Crystal record: ScNi6P4 (P-6m2)

The starting structure is a calculated one from the Alexandria database (agm006099583).

How was it computed?
The geometry is from r2SCAN (our DFT code, 500 eV cutoff) under symmetry constraints. Values from PBEsol (our DFT code) follow a separate relaxation.

Computing times, on virtual CPUs of a shared AMD EPYC server
Method | k-points | One run
r2SCAN (our DFT code) | 5×5×8 | 58 s on 1 CPU
PBEsol (our DFT code) | 5×5×8 | 35 s on 1 CPU
r2SCAN-L (VASP) | 5×5×8 | not given
TPSS (VASP) | 5×5×8 | not given
HSE06 (our DFT code) | 5×5×8 | 92 s on 4 CPUs
PBEsol+DMFT (w2dynamics) | 14×8×8 | not given
One run is the wall time to compute the 11-atom cell from scratch, at fixed geometry with those k-points, plus any analysis of its bands, orbitals and charges, which differs between methods. DMFT's k-points and times are for primitive cells, which can have fewer atoms, and one run covers its bands and all the iterations of its loop.

The properties listed below are for a state with no moment on Ni. The formation energy's elemental references include orthorhombic P. The resistivity is only the part that phonons cause in a perfect, ordered crystal, by the Boltzmann equation with harmonic phonons and no thermal expansion. In tests, half of 74 compounds measured 1.1 to 2 times r2SCAN's value, or 1.2 to 2.1 times PBEsol's, in part from their defects. A quarter measured more, carbides often several times as much, and a few about a third less than was computed. The mean over directions is the inverse of the mean conductivity, and is near a polycrystal's value.

Where are the atoms?
data_ScNi6P4
_symmetry_space_group_name_H-M 'P-6m2'
_symmetry_Int_Tables_number 187
_cell_length_a 6.551
_cell_length_b 6.551
_cell_length_c 3.494
_cell_angle_alpha 90
_cell_angle_beta 90
_cell_angle_gamma 120
loop_
_atom_site_label
_atom_site_fract_x
_atom_site_fract_y
_atom_site_fract_z
P1 0 0 0
P2 0.0353 0.5177 0.5
Sc1 0.6667 0.3333 0
Ni1 0.2034 0.4068 0
Ni2 0.2657 0.1329 0.5

What is known of its stability?
At 0 K, r2SCAN finds no imaginary vibration in a supercell of 176 atoms.

What does the calculation predict?
Method | Formation energy (eV/atom) | Volume per atom (Å³) | Resistivity from phonons at 300 K (mean over directions), in μΩ cm | Bulk modulus (GPa)
r2SCAN | −0.720 | 11.80 | 34.7 | n/a
PBEsol | −0.784 | 11.62 | 31.3 | 200

It has no band gap in r2SCAN. It has none in HSE06 either. Dynamical mean-field theory (PBEsol+DMFT in w2dynamics; U = 8.5 eV and J = 0.93 eV on Ni d; a static U of 2 eV on P p) describes the paramagnet at 600 K. Such results depend on U and J, and some true Mott insulators stay metals. The paramagnet is a Fermi liquid. It has a mass enhancement of 1.2 and no large unscreened d moment.